Relaxed structures: Rb2NaInI4

Biaxial strain was applied to Rb2NaInI4 in the (100) plane. Positive strain is tensile. Indices refer to the conventional cell of the ordered crystal (P2/m). On the hexagonal axes of the simpler crystal in which Na and In aren't told apart, (100) is of the type {0001}. The atoms and the rest of the lattice relaxed, so that the only stress is the imposed one.

Rb2NaInI4 (P2/m), -1.5% biaxial strain in the (100) plane, relaxed in r2SCAN:
{"group": "P2/m", "cell": {"a": 8.582, "b": 4.911, "c": 8.789, "beta": 108.59}, "sites": [["I", "2m", 0.2301, 0, 0.7221], ["I", "2n", 0.2447, 0.5, 0.2713], ["In", "1g", 0.5, 0, 0.5], ["Na", "1f", 0, 0.5, 0.5], ["Rb", "1a", 0, 0, 0], ["Rb", "1e", 0.5, 0.5, 0]]}

Rb2NaInI4 (P2/m), -1.5% biaxial strain in the (100) plane, relaxed in PBEsol:
{"group": "P2/m", "cell": {"a": 8.441, "b": 4.834, "c": 8.66, "beta": 108.61}, "sites": [["I", "2m", 0.2311, 0, 0.7213], ["I", "2n", 0.247, 0.5, 0.2728], ["In", "1g", 0.5, 0, 0.5], ["Na", "1f", 0, 0.5, 0.5], ["Rb", "1a", 0, 0, 0], ["Rb", "1e", 0.5, 0.5, 0]]}

Rb2NaInI4 (P2/m), -0.75% biaxial strain in the (100) plane, relaxed in r2SCAN:
{"group": "P2/m", "cell": {"a": 8.647, "b": 4.948, "c": 8.727, "beta": 108.87}, "sites": [["I", "2m", 0.2303, 0, 0.7222], ["I", "2n", 0.2447, 0.5, 0.2718], ["In", "1g", 0.5, 0, 0.5], ["Na", "1f", 0, 0.5, 0.5], ["Rb", "1a", 0, 0, 0], ["Rb", "1e", 0.5, 0.5, 0]]}

Rb2NaInI4 (P2/m), -0.75% biaxial strain in the (100) plane, relaxed in PBEsol:
{"group": "P2/m", "cell": {"a": 8.505, "b": 4.871, "c": 8.594, "beta": 108.9}, "sites": [["I", "2m", 0.2312, 0, 0.7211], ["I", "2n", 0.2471, 0.5, 0.2734], ["In", "1g", 0.5, 0, 0.5], ["Na", "1f", 0, 0.5, 0.5], ["Rb", "1a", 0, 0, 0], ["Rb", "1e", 0.5, 0.5, 0]]}

Rb2NaInI4 (P2/m), +0.75% biaxial strain in the (100) plane, relaxed in r2SCAN:
{"group": "P2/m", "cell": {"a": 8.602, "b": 5.023, "c": 8.778, "beta": 109.45}, "sites": [["I", "2m", 0.2776, 0, 0.7693], ["I", "2n", 0.2728, 0.5, 0.2449], ["In", "1g", 0.5, 0, 0.5], ["Na", "1e", 0.5, 0.5, 0], ["Rb", "1a", 0, 0, 0], ["Rb", "1f", 0, 0.5, 0.5]]}

Rb2NaInI4 (P2/m), +0.75% biaxial strain in the (100) plane, relaxed in PBEsol:
{"group": "P2/m", "cell": {"a": 8.463, "b": 4.944, "c": 8.634, "beta": 109.5}, "sites": [["I", "2m", 0.2791, 0, 0.7684], ["I", "2n", 0.2745, 0.5, 0.2474], ["In", "1g", 0.5, 0, 0.5], ["Na", "1e", 0.5, 0.5, 0], ["Rb", "1a", 0, 0, 0], ["Rb", "1f", 0, 0.5, 0.5]]}

Rb2NaInI4 (P2/m), +1.5% biaxial strain in the (100) plane, relaxed in r2SCAN:
{"group": "P2/m", "cell": {"a": 8.538, "b": 5.06, "c": 8.843, "beta": 109.76}, "sites": [["I", "2m", 0.2775, 0, 0.7691], ["I", "2n", 0.2733, 0.5, 0.245], ["In", "1g", 0.5, 0, 0.5], ["Na", "1e", 0.5, 0.5, 0], ["Rb", "1a", 0, 0, 0], ["Rb", "1f", 0, 0.5, 0.5]]}

Rb2NaInI4 (P2/m), +1.5% biaxial strain in the (100) plane, relaxed in PBEsol:
{"group": "P2/m", "cell": {"a": 8.397, "b": 4.981, "c": 8.698, "beta": 109.81}, "sites": [["I", "2m", 0.2792, 0, 0.7683], ["I", "2n", 0.2751, 0.5, 0.2476], ["In", "1g", 0.5, 0, 0.5], ["Na", "1e", 0.5, 0.5, 0], ["Rb", "1a", 0, 0, 0], ["Rb", "1f", 0, 0.5, 0.5]]}

Rb2NaInI4 (P2/m), +1.5% biaxial strain in the (100) plane, other dimensions held, relaxed in r2SCAN:
{"group": "P2/m", "cell": {"a": 8.679, "b": 5.06, "c": 8.843, "beta": 109.42}, "sites": [["I", "2m", 0.2773, 0, 0.7688], ["I", "2n", 0.2727, 0.5, 0.2453], ["In", "1g", 0.5, 0, 0.5], ["Na", "1e", 0.5, 0.5, 0], ["Rb", "1a", 0, 0, 0], ["Rb", "1f", 0, 0.5, 0.5]]}

Rb2NaInI4 (P2/m), +1.5% biaxial strain in the (100) plane, other dimensions held, relaxed in PBEsol:
{"group": "P2/m", "cell": {"a": 8.543, "b": 4.981, "c": 8.698, "beta": 109.46}, "sites": [["I", "2m", 0.2788, 0, 0.7679], ["I", "2n", 0.2745, 0.5, 0.2479], ["In", "1g", 0.5, 0, 0.5], ["Na", "1e", 0.5, 0.5, 0], ["Rb", "1a", 0, 0, 0], ["Rb", "1f", 0, 0.5, 0.5]]}
